Relaxed structures: Si4C

Biaxial strain was applied to Si4C in the (0001) plane. Positive strain is tensile. The atoms and the rest of the lattice relaxed, so that the only stress is the imposed one.

Si4C (Cm), relaxed in r2SCAN (VASP):
{"group": "Cm", "cell": {"a": 6.111, "b": 3.528, "c": 14.901, "beta": 97.85}, "sites": [["C", "2a", 0.0049, 0.5, 0.5146], ["C", "2a", 0.3934, 0.5, 0.6803], ["Si", "2a", 0.0542, 0, 0.1627], ["Si", "2a", 0.1067, 0, 0.3199], ["Si", "2a", 0.1468, 0.5, 0.9406], ["Si", "2a", 0.1995, 0.5, 0.0985], ["Si", "2a", 0.2394, 0, 0.7184], ["Si", "2a", 0.2923, 0, 0.8769], ["Si", "2a", 0.3509, 0.5, 0.5527], ["Si", "2a", 0.4619, 0, 0.3855]]}

Si4C (Cm), -0.5% biaxial strain in the (0001) plane, relaxed in r2SCAN (VASP):
{"group": "Cm", "cell": {"a": 6.086, "b": 3.511, "c": 14.931, "beta": 97.82}, "sites": [["C", "2a", 0.1066, 0, 0.3198], ["C", "2a", 0.4951, 0, 0.4852], ["Si", "2a", 0.038, 0.5, 0.614], ["Si", "2a", 0.149, 0, 0.4472], ["Si", "2a", 0.2079, 0.5, 0.1236], ["Si", "2a", 0.2605, 0.5, 0.2817], ["Si", "2a", 0.3006, 0, 0.9019], ["Si", "2a", 0.3532, 0, 0.0593], ["Si", "2a", 0.3933, 0.5, 0.6802], ["Si", "2a", 0.4457, 0.5, 0.837]]}

Si4C (Cm), -0.5% biaxial strain in the (0001) plane, relaxed in PBEsol (VASP):
{"group": "R3m", "cell": {"a": 3.477, "c": 44.716}, "sites": [["C", "3a", 0, 0, 0.5054], ["C", "3a", 0, 0, 0.8932], ["Si", "3a", 0, 0, 0.0548], ["Si", "3a", 0, 0, 0.1066], ["Si", "3a", 0, 0, 0.2387], ["Si", "3a", 0, 0, 0.2912], ["Si", "3a", 0, 0, 0.4629], ["Si", "3a", 0, 0, 0.6471], ["Si", "3a", 0, 0, 0.6991], ["Si", "3a", 0, 0, 0.8509]]}

Si4C (Cm), +0.5% biaxial strain in the (0001) plane, relaxed in r2SCAN (VASP):
{"group": "Cm", "cell": {"a": 6.148, "b": 3.546, "c": 14.87, "beta": 97.93}, "sites": [["C", "2a", 0.0048, 0.5, 0.5144], ["C", "2a", 0.3935, 0.5, 0.6804], ["Si", "2a", 0.054, 0, 0.1622], ["Si", "2a", 0.1068, 0, 0.3201], ["Si", "2a", 0.1467, 0.5, 0.9404], ["Si", "2a", 0.1996, 0.5, 0.0988], ["Si", "2a", 0.2396, 0, 0.7187], ["Si", "2a", 0.2925, 0, 0.8774], ["Si", "2a", 0.3509, 0.5, 0.5526], ["Si", "2a", 0.4616, 0, 0.3849]]}

Si4C (Cm), +0.5% biaxial strain in the (0001) plane, relaxed in PBEsol (VASP):
{"group": "R3m", "cell": {"a": 3.512, "c": 44.452}, "sites": [["C", "3a", 0, 0, 0.5053], ["C", "3a", 0, 0, 0.8934], ["Si", "3a", 0, 0, 0.0546], ["Si", "3a", 0, 0, 0.1067], ["Si", "3a", 0, 0, 0.2389], ["Si", "3a", 0, 0, 0.2916], ["Si", "3a", 0, 0, 0.4625], ["Si", "3a", 0, 0, 0.6469], ["Si", "3a", 0, 0, 0.6992], ["Si", "3a", 0, 0, 0.8509]]}

Si4C (Cm), +1% biaxial strain in the (0001) plane, relaxed in r2SCAN (VASP):
{"group": "Cm", "cell": {"a": 6.178, "b": 3.564, "c": 14.843, "beta": 97.98}, "sites": [["C", "2a", 0.0047, 0.5, 0.5143], ["C", "2a", 0.3935, 0.5, 0.6805], ["Si", "2a", 0.0539, 0, 0.1619], ["Si", "2a", 0.1068, 0, 0.3202], ["Si", "2a", 0.1467, 0.5, 0.9403], ["Si", "2a", 0.1997, 0.5, 0.0991], ["Si", "2a", 0.2397, 0, 0.7189], ["Si", "2a", 0.2927, 0, 0.8779], ["Si", "2a", 0.3509, 0.5, 0.5525], ["Si", "2a", 0.4614, 0, 0.3844]]}

Si4C (Cm), +1% biaxial strain in the (0001) plane, relaxed in PBEsol (VASP):
{"group": "R3m", "cell": {"a": 3.53, "c": 44.34}, "sites": [["C", "3a", 0, 0, 0.1066], ["C", "3a", 0, 0, 0.4947], ["Si", "3a", 0, 0, 0.1491], ["Si", "3a", 0, 0, 0.3007], ["Si", "3a", 0, 0, 0.3532], ["Si", "3a", 0, 0, 0.5376], ["Si", "3a", 0, 0, 0.7083], ["Si", "3a", 0, 0, 0.7611], ["Si", "3a", 0, 0, 0.8932], ["Si", "3a", 0, 0, 0.9456]]}

Si4C (Cm), +1% biaxial strain in the (0001) plane, other dimensions held, relaxed in r2SCAN (VASP):
{"group": "Cm", "cell": {"a": 6.178, "b": 3.564, "c": 14.906, "beta": 97.87}, "sites": [["C", "2a", 0.1067, 0, 0.3197], ["C", "2a", 0.4953, 0, 0.4859], ["Si", "2a", 0.0384, 0.5, 0.6155], ["Si", "2a", 0.149, 0, 0.4474], ["Si", "2a", 0.2074, 0.5, 0.1222], ["Si", "2a", 0.2604, 0.5, 0.2811], ["Si", "2a", 0.3002, 0, 0.9009], ["Si", "2a", 0.3535, 0, 0.0596], ["Si", "2a", 0.3929, 0.5, 0.6798], ["Si", "2a", 0.4462, 0.5, 0.838]]}

Si4C (Cm), +1% biaxial strain in the (0001) plane, other dimensions held, relaxed in PBEsol (VASP):
{"group": "Cm", "cell": {"a": 6.113, "b": 3.53, "c": 14.997, "beta": 97.79}, "sites": [["C", "2a", 0.1067, 0, 0.32], ["C", "2a", 0.4947, 0, 0.4843], ["Si", "2a", 0.0375, 0.5, 0.6127], ["Si", "2a", 0.1491, 0, 0.4473], ["Si", "2a", 0.2083, 0.5, 0.1248], ["Si", "2a", 0.2611, 0.5, 0.2832], ["Si", "2a", 0.3007, 0, 0.9021], ["Si", "2a", 0.3532, 0, 0.0594], ["Si", "2a", 0.3931, 0.5, 0.6798], ["Si", "2a", 0.4455, 0.5, 0.8365]]}
